Relaxed structures: AlB3N4

One point defect at a time was put into AlB3N4: B vacancy (site 1 of 2); N vacancy (next to 4 B). The perfect cell has 48 atoms. Its lattice was held, and the atoms relaxed.

AlB3N4 (Amm2), relaxed in PBEsol (Quantum ESPRESSO):
{"group": "Amm2", "cell": {"a": 2.685, "b": 5.416, "c": 7.727}, "sites": [["Al", "2a", 0, 0, 0.4994], ["B", "2a", 0, 0, 0.9958], ["B", "4e", 0.5, 0.2394, 0.7513], ["N", "2b", 0.5, 0, 0.1226], ["N", "2b", 0.5, 0, 0.6477], ["N", "4d", 0, 0.2301, 0.8659]]}

A neutral B vacancy (site 1 of 2) in AlB3N4 (Amm2), 48-atom cell, spin-polarized, relaxed in PBEsol (Quantum ESPRESSO):
{"group": "C2", "cell": {"a": 12.029, "b": 7.727, "c": 7.627, "beta": 108.0}, "sites": [["Al", "2a", 0, 0.4989, 0], ["Al", "2b", 0, 0.9995, 0.5], ["Al", "4c", 0.1622, 0.0008, 0.3252], ["Al", "4c", 0.1687, 0.498, 0.8323], ["B", "2b", 0, 0.4959, 0.5], ["B", "4c", 0.0018, 0.2546, 0.2573], ["B", "4c", 0.0036, 0.7466, 0.7572], ["B", "4c", 0.1609, 0.7483, 0.0746], ["B", "4c", 0.1637, 0.2513, 0.5746], ["B", "4c", 0.1647, 0.9972, 0.8317], ["B", "4c", 0.1676, 0.4948, 0.3361], ["B", "4c", 0.17, 0.7513, 0.5907], ["B", "4c", 0.1717, 0.2555, 0.0884], ["N", "4c", 0.0776, 0.3681, 0.6505], ["N", "4c", 0.0821, 0.1488, 0.4147], ["N", "4c", 0.0832, 0.8415, 0.1677], ["N", "4c", 0.0842, 0.6196, 0.4204], ["N", "4c", 0.0844, 0.643, 0.9152], ["N", "4c", 0.0887, 0.8652, 0.6801], ["N", "4c", 0.0906, 0.3676, 0.1808], ["N", "4c", 0.0954, 0.1467, 0.9036], ["N", "4c", 0.2392, 0.8693, 0.986], ["N", "4c", 0.2452, 0.3668, 0.4894], ["N", "4c", 0.2486, 0.1204, 0.7454], ["N", "4c", 0.2488, 0.1495, 0.2484]]}

A neutral N vacancy (next to 4 B) in AlB3N4 (Amm2), 48-atom cell, spin-polarized, relaxed in PBEsol (Quantum ESPRESSO):
{"group": "C2", "cell": {"a": 12.029, "b": 7.727, "c": 7.627, "beta": 108.0}, "sites": [["Al", "4c", 0.0816, 0.086, 0.912], ["Al", "4c", 0.0831, 0.5772, 0.417], ["Al", "4c", 0.2469, 0.0852, 0.7467], ["B", "4c", 0.0785, 0.3366, 0.1593], ["B", "4c", 0.0795, 0.8312, 0.6582], ["B", "4c", 0.0842, 0.5813, 0.9196], ["B", "4c", 0.0864, 0.8327, 0.1712], ["B", "4c", 0.0894, 0.0651, 0.4103], ["B", "4c", 0.1002, 0.3461, 0.7003], ["B", "4c", 0.2473, 0.8319, 0.4906], ["B", "4c", 0.2481, 0.0799, 0.2474], ["B", "4c", 0.2487, 0.8368, 0.9962], ["N", "2a", 0, 0.2328, 0], ["N", "2a", 0, 0.7076, 0], ["N", "2b", 0, 0.7273, 0.5], ["N", "4c", 0.0066, 0.9471, 0.2646], ["N", "4c", 0.0096, 0.4507, 0.7678], ["N", "4c", 0.16, 0.9466, 0.5685], ["N", "4c", 0.1609, 0.4519, 0.075], ["N", "4c", 0.1641, 0.2052, 0.3348], ["N", "4c", 0.1657, 0.7081, 0.83], ["N", "4c", 0.1657, 0.729, 0.3332], ["N", "4c", 0.1703, 0.9512, 0.0934], ["N", "4c", 0.1737, 0.2337, 0.8476], ["N", "4c", 0.176, 0.4496, 0.6015]]}
